Crystal record: Al3PN2 (Cmc21)

This crystal was modelled from AlN (P63mc) by replacing 33.3% of the N by P in an ordered pattern.

How was it computed?
PBE: plane-wave DFT (GPAW), gave the structure
PBE0@PBE: hybrid DFT (GPAW), at the PBE geometry
PET-OMAD-S: machine-learned potential, relaxed for itself

The PBE0@PBE k-mesh misses a band edge, which was reached by a step of 0.73 eV along the PBE bands. The formation energy's elemental references include orthorhombic P.

What does the calculation predict?
Property | Method and value
Band gap (eV) | PBE gives 2.55, PBE0@PBE gives 4.13
Formation energy (eV/atom) | PBE gives −0.978, PET-OMAD-S gives −1.061
Volume per atom (Å³) | PBE gives 13.31, PET-OMAD-S gives 13.00
Bulk modulus (GPa) | PBE gives 145, PET-OMAD-S gives 148
Shear modulus (GPa) | PBE gives 80, PET-OMAD-S gives 89

In PBE the gap is indirect; the valence edge is mainly P p and N p.

What is known of its stability?
At 0 K, PBE finds no imaginary vibration at the zone centre.

Where are the atoms?
data_Al3PN2
_symmetry_space_group_name_H-M 'Cmc21'
_symmetry_Int_Tables_number 36
_cell_length_a 10.213
_cell_length_b 5.811
_cell_length_c 5.384
_cell_angle_alpha 90
_cell_angle_beta 90
_cell_angle_gamma 90
loop_
_atom_site_label
_atom_site_fract_x
_atom_site_fract_y
_atom_site_fract_z
P1 0 0.3238 0.1171
N1 0.3235 0.3444 0.1178
Al1 0 0.7273 0.0561
Al2 0.3078 0.3533 0.4756

Computing times, on virtual CPUs of a shared server
Method | k-points | One run
PBE (GPAW) | 5×5×5 | 2.6 min on 4 CPUs
PBE0@PBE (GPAW) | 3×3×3 | 2.6 min on 2 CPUs
PET-OMAD-S | n/a | under 1 s on 1 CPU
One run is the wall time to compute the 12-atom cell from scratch, at fixed geometry with those k-points, plus any analysis of its bands, orbitals and charges, which differs between methods.